Monoclinic BaSrAs2O6 from first principles

BaSrAs2O6 was modelled from BaBiO3 (C2/m) by replacing 50% of the Ba by Sr in an ordered pattern, then replacing Bi by As.

The geometry is from r2SCAN (VASP, 520 eV cutoff) under symmetry constraints. Single-point runs followed with the hybrid HSE06 (VASP). Values from PBEsol (GPAW) follow a separate relaxation.

Computing times, on virtual CPUs of a shared Intel Xeon server
Method | k-points | One run
r2SCAN (VASP) | 6×6×6 | not given
PBEsol (GPAW) | 6×6×6 | 2.4 min on 6 CPUs
HSE06 (VASP) | 3×3×3 | not given
One run is the wall time to compute the 10-atom cell from scratch, at fixed geometry with those k-points, plus any analysis of its bands, orbitals and charges, which differs between methods.

An atom moved by 1.0 Å as the cell relaxed, so its bonds may not be those that it was built with. A machine-learned potential finds that this structure, once disturbed, distorts and gains at least 94 meV per atom. Optical values are for the mean permittivity over polarisations, from direct transitions, broadened by 0.1 eV or more, and lack excitons, local fields and phonons. They have a k-mesh of their own (8×8×8), which can leave them a few per cent off. For HSE06 they come from the transitions of r2SCAN, all moved by the difference between the direct gaps, which can jump by a few tenths of an eV where that gap changes its k-point or its bands. The onset of absorption is not the band gap. In tests on known crystals, it was typically 23% too low in PBEsol and 8% too low in r2SCAN, but 9% too high with the hybrid HSE06.

{"space_group": "Cm (No. 8)", "abc_angstrom": [10.501, 5.448, 6.039], "angles": [90, 119.7, 90], "sites": [["O", "2a", 0.2836, 0, 0.3473], ["O", "2a", 0.7863, 0, 0.7276], ["O", "4b", 0.006, 0.2627, 0.323], ["O", "4b", 0.0253, 0.2664, 0.7651], ["Sr", "2a", 0.1981, 0, 0.6577], ["Ba", "2a", 0.7242, 0, 0.2136], ["As", "2a", 0.9753, 0, 0.9039], ["As", "2a", 0.47, 0, 0.4737]]}

Method | Band gap (eV) | Formation energy (eV/atom) | Volume per atom (Å³) | Onset of strong absorption (10 per μm), in eV
r2SCAN | 1.62 | −2.163 | 15.00 | 2.48
HSE06 | 2.31 | n/a | n/a | 3.11
PBEsol | 0.89 | −1.992 | 14.42 | 1.87

In r2SCAN the gap is indirect; the valence edge is mainly O p; the conduction edge is mainly O p, As p and As s. The machine-learned potential MACE-MPA-0 disagrees on the volume per atom, giving 16.15 Å³.

At 0 K, the machine-learned potential MACE-MPA-0 finds it unstable, with imaginary vibration at the zone centre (down to 113i cm⁻¹).